Ba2MoZnN (P4/mmm)

Ba2MoZnN was modelled from Ba2IrZnN (P4/mmm) by replacing Ir by Mo.

PBEsol: plane-wave DFT (our DFT code), gave the structure
HSE06: hybrid DFT (VASP), at the PBEsol geometry
SevenNet-l3i5: machine-learned potential, relaxed for itself

Computing times, on virtual CPUs of a shared AMD EPYC server
Method | k-points | One run
PBEsol (our DFT code) | 6×6×10 | 55 s on 1 CPU
r2SCAN (GPAW) | 6×6×10 | not given
HSE06 (VASP) | 6×6×8 | not given
HISS (our DFT code) | 5×5×8 | 61 s on 4 CPUs
SevenNet-l3i5 | n/a | under 1 s on 1 CPU
One run is the wall time to compute the 5-atom cell from scratch, at fixed geometry with those k-points, plus any analysis of its bands, orbitals and charges, which differs between methods. HSE06 (VASP) takes its exact exchange from every second k-point along each axis.

A machine-learned potential finds that this structure, once disturbed, distorts and gains at least 59 meV per atom. HSE06 tends to make a metal's bands too wide and its moments too large, so a GGA is often nearer to measurement. Bulk Ba2MoZnN was computed with parallel spins. At its relaxed geometry under PBEsol, the lower of two antiparallel starts ends about 25 meV per magnetic atom higher, and no other order was tried. A review of the runs doubts the spin moment per atom from LDA (SIESTA), as the run may have ended in a false, metastable or unconverged electronic or spin state.

data_Ba2MoZnN
_symmetry_space_group_name_H-M 'P4/mmm'
_symmetry_Int_Tables_number 123
_cell_length_a 5.675
_cell_length_b 5.675
_cell_length_c 3.936
_cell_angle_alpha 90
_cell_angle_beta 90
_cell_angle_gamma 90
loop_
_atom_site_label
_atom_site_fract_x
_atom_site_fract_y
_atom_site_fract_z
N1 0 0 0.5
Zn1 0.5 0.5 0
Ba1 0 0.5 0.5
Mo1 0 0 0

Method | Formation energy (eV/atom) | Spin moment per atom (μB) | Volume per atom (Å³) | Bulk modulus (GPa)
PBEsol | −0.074 | 0.29 | 25.36 | 52
HSE06 | n/a | 0.43 | n/a | n/a
SevenNet-l3i5 | −0.021 | n/a | 25.20 | 56

It has no band gap in PBEsol. It has none in HSE06 or HISS either. Local-orbital LDA in the program SIESTA disagrees on the spin moment per atom, giving 0.09 μB. BEEF-vdW in the program VASP disagrees on the volume per atom, giving 27.54 Å³.

At 0 K, PBEsol finds a vibration that is very soft or unstable, though the hybrid HISS in our DFT code finds no imaginary vibration at the zone centre.